Relaxed structures: RhIn4

One point defect at a time was put into RhIn4: In-on-Rh antisite; In interstitial. The perfect cell has 30 atoms. Its lattice was held, and the atoms relaxed.

RhIn4 (P2/m), relaxed in r2SCAN:
{"group": "P2/m", "cell": {"a": 4.518, "b": 4.518, "c": 5.946, "beta": 90.0}, "sites": [["In", "2m", 0.5, 0, 0.742], ["In", "2n", 0.0005, 0.5, 0.7423], ["Rh", "1a", 0, 0, 0]]}

RhIn4 (P2/m), relaxed in PBEsol:
{"group": "P2/m", "cell": {"a": 4.476, "b": 4.476, "c": 5.925, "beta": 90.0}, "sites": [["In", "2m", 0.4999, 0, 0.2589], ["In", "2n", 0.0004, 0.5, 0.7413], ["Rh", "1a", 0, 0, 0]]}

A neutral In-on-Rh antisite in RhIn4 (P2/m), 30-atom cell, relaxed in r2SCAN:
{"group": "C2/m", "cell": {"a": 14.934, "b": 9.035, "c": 12.72, "beta": 121.97}, "sites": [["In", "2a", 0, 0, 0], ["In", "4i", 0.0401, 0, 0.4125], ["In", "4i", 0.0423, 0.5, 0.4126], ["In", "4i", 0.1253, 0.5, 0.2552], ["In", "4i", 0.1335, 0, 0.2694], ["In", "4i", 0.213, 0.5, 0.0901], ["In", "4i", 0.2269, 0, 0.0883], ["In", "8j", 0.0504, 0.2672, 0.9116], ["In", "8j", 0.1214, 0.2476, 0.7446], ["In", "8j", 0.2057, 0.2487, 0.5753], ["Rh", "2b", 0, 0.5, 0], ["Rh", "4i", 0.1648, 0.5, 0.6627], ["Rh", "4i", 0.1659, 0, 0.6621]]}

A neutral In-on-Rh antisite in RhIn4 (P2/m), 30-atom cell, relaxed in PBEsol:
{"group": "C2/m", "cell": {"a": 14.851, "b": 8.951, "c": 12.668, "beta": 122.24}, "sites": [["In", "2a", 0, 0, 0], ["In", "4i", 0.0401, 0, 0.412], ["In", "4i", 0.0423, 0.5, 0.4122], ["In", "4i", 0.125, 0.5, 0.2553], ["In", "4i", 0.1325, 0, 0.2688], ["In", "4i", 0.2131, 0.5, 0.0901], ["In", "4i", 0.2265, 0, 0.0874], ["In", "8j", 0.0506, 0.2665, 0.9112], ["In", "8j", 0.1215, 0.2476, 0.7447], ["In", "8j", 0.2059, 0.249, 0.5749], ["Rh", "2b", 0, 0.5, 0], ["Rh", "4i", 0.165, 0.5, 0.6629], ["Rh", "4i", 0.166, 0, 0.6616]]}

A neutral In interstitial in RhIn4 (P2/m), 30-atom cell, relaxed in r2SCAN:
{"group": "C2/m", "cell": {"a": 14.934, "b": 9.035, "c": 12.72, "beta": 121.97}, "sites": [["In", "2b", 0, 0.5, 0], ["In", "4i", 0.0353, 0.5, 0.4094], ["In", "4i", 0.0425, 0, 0.4139], ["In", "4i", 0.1296, 0, 0.2578], ["In", "4i", 0.1392, 0.5, 0.2781], ["In", "4i", 0.2185, 0, 0.0963], ["In", "4i", 0.2313, 0.5, 0.0922], ["In", "8j", 0.0478, 0.2143, 0.9094], ["In", "8j", 0.1269, 0.2561, 0.7507], ["In", "8j", 0.2094, 0.2567, 0.5809], ["Rh", "4h", 0, 0.2481, 0.5], ["Rh", "8j", 0.1584, 0.2603, 0.1605]]}

A neutral In interstitial in RhIn4 (P2/m), 30-atom cell, relaxed in PBEsol:
{"group": "C2/m", "cell": {"a": 14.851, "b": 8.951, "c": 12.668, "beta": 122.24}, "sites": [["In", "2b", 0, 0.5, 0], ["In", "4i", 0.0327, 0.5, 0.4069], ["In", "4i", 0.0443, 0, 0.4145], ["In", "4i", 0.1311, 0, 0.2589], ["In", "4i", 0.1411, 0.5, 0.2814], ["In", "4i", 0.2209, 0, 0.1001], ["In", "4i", 0.2317, 0.5, 0.0897], ["In", "8j", 0.0485, 0.2099, 0.9089], ["In", "8j", 0.1273, 0.2537, 0.7507], ["In", "8j", 0.2093, 0.2603, 0.5805], ["Rh", "4h", 0, 0.2473, 0.5], ["Rh", "8j", 0.1568, 0.263, 0.1589]]}
